Ca4Pd2CuAgP4 (Imm2)

Ca4Pd2CuAgP4 was modelled from Ca2PdCuP2 (P-6m2) by replacing 50% of the Cu by Ag in an ordered pattern.

How was it computed?
r2SCAN: meta-GGA DFT (VASP), gave the structure
PBEsol: plane-wave DFT (VASP), relaxed for itself
PET-OMat-S: machine-learned potential, relaxed for itself

Computing times, on virtual CPUs of a shared Intel Xeon server
Method | k-points | One run
r2SCAN (VASP) | 8×8×8 | not given
r2SCAN (GPAW) | 8×8×8 | 56 min on 8 CPUs
PBEsol (VASP) | 8×8×8 | not given
PET-OMat-S | n/a | under 1 s on 1 CPU
One run is the wall time to compute the 12-atom cell from scratch, at fixed geometry with those k-points, plus any analysis of its bands, orbitals and charges, which differs between methods.

The formation energy's elemental references include orthorhombic P. The density of states is a broadened average over interpolated bands, and can be 20% or more from the value at the Fermi level itself.

Where are the atoms?
Orthorhombic, Imm2 (No. 44), with a = 4.094 Å, b = 16.354 Å, c = 7.112 Å
P 2a (0, 0, 0.682), 2b (1/2, 0, 0.147), 4d (0, 0.2481, 0.334)
Ca 4d (0, 0.3723, 0.005), 4d (0, 0.1274, 0.997)
Ag 2a (0, 0, 0.335)
Cu 2b (0, 1/2, 0.329)
Pd 4d (0, 0.2507, 0.667)

What does the calculation predict?
Property | Method and value
Formation energy (eV/atom) | r2SCAN gives −1.024, PBEsol gives −0.944, PET-OMat-S gives −0.911
Volume per atom (Å³) | r2SCAN gives 19.84, PBEsol gives 19.33, PET-OMat-S gives 20.13
Bulk modulus (GPa) | PET-OMat-S gives 72
Density of states within 0.4 eV of E_F (states/eV per atom) | r2SCAN gives 0.26, PBEsol gives 0.28

It has no band gap in r2SCAN, and the states at the Fermi level are mainly Pd d and P p.

What is known of its stability?
At 0 K, PET-OMat-S finds no imaginary vibration in a supercell of 24 atoms. Its r2SCAN energy of mixing from Ca2PdCuP2 and Ca2PdAgP2 in the P-6m2 structure is −6 meV/atom.